Relaxed structures: SnGe3Si8

A uniaxial stress strained SnGe3Si8 along [0001]. Positive strain is tensile. Indices refer to the conventional cell of the ordered crystal (P3m1). The atoms and the rest of the lattice relaxed, so that the only stress is the imposed one.

SnGe3Si8 (P3m1), -2% uniaxial strain along [0001], relaxed in PBE (VASP):
{"group": "P3m1", "cell": {"a": 3.993, "c": 19.156}, "sites": [["Ge", "1a", 0, 0, 0.1307], ["Ge", "1a", 0, 0, 0.7433], ["Ge", "1c", "2/3", "1/3", 0.5783], ["Si", "1a", 0, 0, 0.2561], ["Si", "1a", 0, 0, 0.6182], ["Si", "1b", "1/3", "2/3", 0.2933], ["Si", "1b", "1/3", "2/3", 0.4158], ["Si", "1b", "1/3", "2/3", 0.7832], ["Si", "1c", "2/3", "1/3", 0.0908], ["Si", "1c", "2/3", "1/3", 0.4529], ["Si", "1c", "2/3", "1/3", 0.9696], ["Sn", "1b", "1/3", "2/3", 0.9177]]}

SnGe3Si8 (P3m1), -1% uniaxial strain along [0001], relaxed in PBE (VASP):
{"group": "P3m1", "cell": {"a": 3.985, "c": 19.352}, "sites": [["Ge", "1a", 0, 0, 0.131], ["Ge", "1a", 0, 0, 0.743], ["Ge", "1c", "2/3", "1/3", 0.578], ["Si", "1a", 0, 0, 0.2558], ["Si", "1a", 0, 0, 0.6184], ["Si", "1b", "1/3", "2/3", 0.2935], ["Si", "1b", "1/3", "2/3", 0.4155], ["Si", "1b", "1/3", "2/3", 0.7835], ["Si", "1c", "2/3", "1/3", 0.0905], ["Si", "1c", "2/3", "1/3", 0.4532], ["Si", "1c", "2/3", "1/3", 0.9699], ["Sn", "1b", "1/3", "2/3", 0.9175]]}

SnGe3Si8 (P3m1), +1% uniaxial strain along [0001], relaxed in PBE (VASP):
{"group": "P3m1", "cell": {"a": 3.972, "c": 19.743}, "sites": [["Ge", "1a", 0, 0, 0.1315], ["Ge", "1a", 0, 0, 0.7425], ["Ge", "1c", "2/3", "1/3", 0.5774], ["Si", "1a", 0, 0, 0.2554], ["Si", "1a", 0, 0, 0.6188], ["Si", "1b", "1/3", "2/3", 0.294], ["Si", "1b", "1/3", "2/3", 0.4149], ["Si", "1b", "1/3", "2/3", 0.784], ["Si", "1c", "2/3", "1/3", 0.0901], ["Si", "1c", "2/3", "1/3", 0.4535], ["Si", "1c", "2/3", "1/3", 0.9706], ["Sn", "1b", "1/3", "2/3", 0.9172]]}

SnGe3Si8 (P3m1), +2% uniaxial strain along [0001], relaxed in PBE (VASP):
{"group": "P3m1", "cell": {"a": 3.965, "c": 19.938}, "sites": [["Ge", "1a", 0, 0, 0.1318], ["Ge", "1a", 0, 0, 0.7422], ["Ge", "1c", "2/3", "1/3", 0.5772], ["Si", "1a", 0, 0, 0.2553], ["Si", "1a", 0, 0, 0.6189], ["Si", "1b", "1/3", "2/3", 0.2943], ["Si", "1b", "1/3", "2/3", 0.4147], ["Si", "1b", "1/3", "2/3", 0.7841], ["Si", "1c", "2/3", "1/3", 0.09], ["Si", "1c", "2/3", "1/3", 0.4537], ["Si", "1c", "2/3", "1/3", 0.971], ["Sn", "1b", "1/3", "2/3", 0.9169]]}

SnGe3Si8 (P3m1), +2% uniaxial strain along [0001], other dimensions held, relaxed in PBE (VASP):
{"group": "P3m1", "cell": {"a": 3.979, "c": 19.938}, "sites": [["Ge", "1a", 0, 0, 0.1316], ["Ge", "1a", 0, 0, 0.7423], ["Ge", "1c", "2/3", "1/3", 0.5773], ["Si", "1a", 0, 0, 0.2552], ["Si", "1a", 0, 0, 0.619], ["Si", "1b", "1/3", "2/3", 0.2942], ["Si", "1b", "1/3", "2/3", 0.4147], ["Si", "1b", "1/3", "2/3", 0.7842], ["Si", "1c", "2/3", "1/3", 0.0899], ["Si", "1c", "2/3", "1/3", 0.4536], ["Si", "1c", "2/3", "1/3", 0.9708], ["Sn", "1b", "1/3", "2/3", 0.9172]]}
